Relaxed structures: CaF2

Films of CaF2 with (111) faces were cut to different thicknesses. Each has the bulk's composition, and bare surfaces. The in-plane lattice was held at the bulk's, and all atoms relaxed.

The (111) surface of CaF2 (Fm-3m), 6.3 Å film, relaxed in PBEsol (GPAW):
6
Lattice="3.8362 0 0 -1.9181 3.3223 0 0 0 17.6984" pbc="T T F"
F 0 0 6.496
Ca 1.918 1.107 7.294
F 0 2.215 8.09
F 1.918 1.107 9.609
Ca 0 2.215 10.404
F 0 0 11.202

The (111) surface of CaF2 (Fm-3m), 9.4 Å film, relaxed in PBEsol (GPAW):
9
Lattice="3.8362 0 0 -1.9181 3.3223 0 0 0 20.8307" pbc="T T F"
F 0 0 6.481
Ca 1.918 1.107 7.283
F 0 2.215 8.073
F 1.918 1.107 9.623
Ca 0 2.215 10.415
F 0 0 11.207
F 0 2.215 12.758
Ca 0 0 13.547
F 1.918 1.107 14.35

The (111) surface of CaF2 (Fm-3m), 12.5 Å film, relaxed in PBEsol (GPAW):
12
Lattice="3.8362 0 0 -1.9181 3.3223 0 0 0 23.963" pbc="T T F"
F 0 0 6.483
Ca 1.918 1.107 7.282
F 0 2.215 8.071
F 1.918 1.107 9.617
Ca 0 2.215 10.409
F 0 0 11.193
F 0 2.215 12.77
Ca 0 0 13.554
F 1.918 1.107 14.346
F 0 0 15.892
Ca 1.918 1.107 16.681
F 0 2.215 17.48

The (111) surface of CaF2 (Fm-3m), 15.7 Å film, relaxed in PBEsol (GPAW):
15
Lattice="3.8362 0 0 -1.9181 3.3223 0 0 0 27.0953" pbc="T T F"
F 0 0 6.492
Ca 1.918 1.107 7.29
F 0 2.215 8.078
F 1.918 1.107 9.623
Ca 0 2.215 10.413
F 0 0 11.196
F 0 2.215 12.766
Ca 0 0 13.548
F 1.918 1.107 14.329
F 0 0 15.899
Ca 1.918 1.107 16.683
F 0 2.215 17.472
F 1.918 1.107 19.017
Ca 0 2.215 19.805
F 0 0 20.604
